LaFeSn3 (I4mm)

The starting structure is a calculated one from the Alexandria database (agm002150632).

The geometry is from PBEsol (our DFT code, 420 eV cutoff) under symmetry constraints. Single-point runs followed with the hybrid HSE06 (our DFT code). Values from the machine-learned potential PET-OMat-S follow a separate relaxation.

Computing times, on virtual CPUs of a shared Intel Xeon server
Method | k-points | One run
PBEsol (our DFT code) | 8×8×8 | 51 s on 1 CPU
r2SCAN (VASP) | 8×8×8 | not given
HSE06 (our DFT code) | 8×8×8 | 91 s on 8 CPUs
PET-OMat-S | n/a | under 1 s on 1 CPU
PBEsol+DMFT (w2dynamics) | 8×8×8 | not given
One run is the wall time to compute the 5-atom cell from scratch, at fixed geometry with those k-points, plus any analysis of its bands, orbitals and charges, which differs between methods. DMFT's k-points and times are for primitive cells, which can have fewer atoms, and one run covers its bands and all the iterations of its loop.

The properties listed below are for a state with no moment on Fe. HSE06 tends to make a metal's bands too wide and its moments too large, so a GGA is often nearer to measurement. The density of states is a broadened average over interpolated bands, and can be 20% or more from the value at the Fermi level itself.

Tetragonal, I4mm (No. 107), with a = 4.654 Å, c = 10.737 Å
Fe 2a (0, 0, 0.6786)
Sn 2a (0, 0, 0.4549), 4b (0, 1/2, 0.2588)
La 2a (0, 0, 0.0017)

Property | PBEsol | HSE06 | PET-OMat-S
Formation energy (eV/atom) | −0.439 | n/a | −0.379
Volume per atom (Å³) | 23.26 | n/a | 24.61
Bulk modulus (GPa) | 82 | n/a | 67
Density of states at E_F (states/eV per atom) | 0.56 | 0.36 | n/a
Shear modulus (GPa) | 37 | n/a | 31
Debye temperature from elasticity (K) | 254 | n/a | 232
Highest phonon at Γ (cm⁻¹) | 284 | n/a | 269

It has no band gap in PBEsol. It has none in HSE06 either. Dynamical mean-field theory (PBEsol+DMFT in w2dynamics; U = 6.6 eV and J = 0.82 eV on Fe d; no 4f states) describes the paramagnet at 600 K. Such results depend on U and J. The paramagnet is a Fermi liquid. It has a mass enhancement of 1.4 and no large unscreened d moment.

At 0 K, PBEsol finds no imaginary vibration at the zone centre.